Relaxed structures: TaN

In TaN, every N atom was replaced by P or As. Each began in the structure of TaN, and the atoms and the lattice relaxed within its symmetry.

TaN (Fm-3m), unstable to distortion according to a learned potential, relaxed in AM05+SOC (VASP):
{"group": "Fm-3m", "cell": {"a": 4.374}, "sites": [["N", "4b", 0, 0, 0.5], ["Ta", "4a", 0, 0, 0]]}

TaN (Fm-3m), unstable to distortion according to a learned potential, relaxed in SOGGA11 (VASP):
{"group": "Fm-3m", "cell": {"a": 4.399}, "sites": [["N", "4b", 0, 0, 0.5], ["Ta", "4a", 0, 0, 0]]}

TaN (Fm-3m), unstable to distortion according to a learned potential, relaxed in HISS (our DFT code):
{"group": "Fm-3m", "cell": {"a": 4.367}, "sites": [["N", "4b", 0, 0, 0.5], ["Ta", "4a", 0, 0, 0]]}

TaN (Fm-3m), unstable to distortion according to a learned potential, relaxed in optB88-vdW (CP2K):
{"group": "Fm-3m", "cell": {"a": 4.401}, "sites": [["N", "4b", 0, 0, 0.5], ["Ta", "4a", 0, 0, 0]]}

TaP (Fm-3m), unstable to distortion according to a learned potential, relaxed in r2SCAN (our DFT code):
{"group": "Fm-3m", "cell": {"a": 5.044}, "sites": [["P", "4b", 0, 0, 0.5], ["Ta", "4a", 0, 0, 0]]}

TaP (Fm-3m), unstable to distortion according to a learned potential, relaxed in PBEsol (our DFT code):
{"group": "Fm-3m", "cell": {"a": 5.013}, "sites": [["P", "4b", 0, 0, 0.5], ["Ta", "4a", 0, 0, 0]]}

TaP (Fm-3m), unstable to distortion according to a learned potential, relaxed in AM05+SOC (VASP):
{"group": "Fm-3m", "cell": {"a": 5.005}, "sites": [["P", "4b", 0, 0, 0.5], ["Ta", "4a", 0, 0, 0]]}

TaP (Fm-3m), unstable to distortion according to a learned potential, relaxed in SOGGA11 (VASP):
{"group": "Fm-3m", "cell": {"a": 5.113}, "sites": [["P", "4b", 0, 0, 0.5], ["Ta", "4a", 0, 0, 0]]}

TaP (Fm-3m), unstable to distortion according to a learned potential, relaxed in HISS (our DFT code):
{"group": "Fm-3m", "cell": {"a": 5.008}, "sites": [["P", "4b", 0, 0, 0.5], ["Ta", "4a", 0, 0, 0]]}

TaP (Fm-3m), unstable to distortion according to a learned potential, relaxed in HSE06 (our DFT code):
{"group": "Fm-3m", "cell": {"a": 5.026}, "sites": [["P", "4b", 0, 0, 0.5], ["Ta", "4a", 0, 0, 0]]}

TaP (Fm-3m), unstable to distortion according to a learned potential, relaxed in optB88-vdW (CP2K):
{"group": "Fm-3m", "cell": {"a": 5.071}, "sites": [["P", "4b", 0, 0, 0.5], ["Ta", "4a", 0, 0, 0]]}

TaAs (Fm-3m), unstable to distortion according to a learned potential, relaxed in r2SCAN (our DFT code):
{"group": "Fm-3m", "cell": {"a": 5.239}, "sites": [["As", "4b", 0, 0, 0.5], ["Ta", "4a", 0, 0, 0]]}

TaAs (Fm-3m), unstable to distortion according to a learned potential, relaxed in PBEsol (our DFT code):
{"group": "Fm-3m", "cell": {"a": 5.205}, "sites": [["As", "4b", 0, 0, 0.5], ["Ta", "4a", 0, 0, 0]]}

TaAs (Fm-3m), unstable to distortion according to a learned potential, relaxed in AM05+SOC (VASP):
{"group": "Fm-3m", "cell": {"a": 5.203}, "sites": [["As", "4b", 0, 0, 0.5], ["Ta", "4a", 0, 0, 0]]}

TaAs (Fm-3m), unstable to distortion according to a learned potential, relaxed in SOGGA11 (VASP):
{"group": "Fm-3m", "cell": {"a": 5.305}, "sites": [["As", "4b", 0, 0, 0.5], ["Ta", "4a", 0, 0, 0]]}

TaAs (Fm-3m), unstable to distortion according to a learned potential, relaxed in HISS (our DFT code):
{"group": "Fm-3m", "cell": {"a": 5.196}, "sites": [["As", "4b", 0, 0, 0.5], ["Ta", "4a", 0, 0, 0]]}

TaAs (Fm-3m), unstable to distortion according to a learned potential, relaxed in HSE06 (our DFT code):
{"group": "Fm-3m", "cell": {"a": 5.216}, "sites": [["As", "4b", 0, 0, 0.5], ["Ta", "4a", 0, 0, 0]]}

TaAs (Fm-3m), unstable to distortion according to a learned potential, relaxed in optB88-vdW (CP2K):
{"group": "Fm-3m", "cell": {"a": 5.287}, "sites": [["As", "4b", 0, 0, 0.5], ["Ta", "4a", 0, 0, 0]]}
